Nb2MoVO8 (Cmm2)

This crystal was modelled from Nb2WVO8 (Cmm2; itself made from NbO2 by substitution) by replacing W by Mo.

Structure relaxed by PBEsol in our DFT code. Relaxed separately: the machine-learned potential PET-OMat-S and r2SCAN (our DFT code).

Computing times, on virtual CPUs of a shared Intel Xeon (Granite Rapids) server
Method | k-points | One run
PBEsol (our DFT code) | 6×6×5 | 1.7 min on 2 CPUs
r2SCAN (our DFT code) | 6×6×5 | 2 min on 2 CPUs
HSEsol (our DFT code) | 4×4×3 | 2.6 min on 4 CPUs
PET-OMat-S | n/a | under 1 s on 1 CPU
One run is the wall time to compute the 12-atom cell from scratch, at fixed geometry with those k-points, plus any analysis of its bands, orbitals and charges, which differs between methods.

PBEsol often misses the gap of magnetic compounds like this one. Bulk Nb2MoVO8 was computed with parallel spins. At its relaxed geometry under PBEsol, the lower of two antiparallel starts ends about 30 meV per magnetic atom lower, so the moment, gap and stability given are not the ground state's. A review of the runs doubts the spin moment per atom and formation energy from PBE (VASP), as the run may have ended in a false, metastable or unconverged electronic or spin state.

{"space_group": "Cmm2 (No. 35)", "abc_angstrom": [6.714, 6.793, 5.785], "angles": [90, 90, 90], "sites": [["O", "4e", 0, 0.2785, 0.0011], ["O", "4d", 0.2006, 0, 0.7529], ["O", "4e", 0, 0.2968, 0.4941], ["O", "4d", 0.2079, 0, 0.2494], ["V", "2a", 0, 0, 0.008], ["Nb", "2b", 0, 0.5, 0.7741], ["Nb", "2a", 0, 0, 0.4968], ["Mo", "2b", 0, 0.5, 0.226]]}

At 0 K, PET-OMat-S finds it unstable, with imaginary vibration in a supercell of 48 atoms (down to 40i cm⁻¹).

Formation energy (eV/atom): PBEsol gives −2.431
Spin moment per atom (μB): PBEsol gives 0.20, r2SCAN gives 0.25
Volume per atom (Å³): PBEsol gives 10.99, PET-OMat-S gives 12.08
Bulk modulus (GPa): PET-OMat-S gives 195

It has no band gap in PBEsol, and the states at the Fermi level are mainly V d, Mo d and Nb d. PBE in the program VASP disagrees on the spin moment per atom, giving 0.01 μB.